Relaxed structures: BN

In BN, one N atom in 18 was replaced by C, O or Si. All runs used one cell of 36 atoms, in which the atoms and the lattice relaxed.

Si substituting for N in BN (P63mc), 1 in 18, relaxed in PBEsol (VASP):
{"group": "R3m", "cell": {"a": 7.752, "c": 12.901}, "sites": [["B", "3a", 0, 0, 0.1096], ["B", "3a", 0, 0, 0.4622], ["B", "3a", 0, 0, 0.7787], ["B", "9b", 0.0775, 0.5388, 0.9349], ["B", "9b", 0.1084, 0.5542, 0.2801], ["B", "9b", 0.1111, 0.2222, 0.9442], ["B", "18c", 0.0001, 0.336, 0.1105], ["N", "3a", 0, 0, 0.655], ["N", "3a", 0, 0, 0.9856], ["N", "9b", 0.1042, 0.5521, 0.8147], ["N", "9b", 0.1063, 0.5532, 0.1585], ["N", "9b", 0.1104, 0.5552, 0.4867], ["N", "18c", 0.001, 0.3379, 0.3197], ["Si", "3a", 0, 0, 0.3207]]}
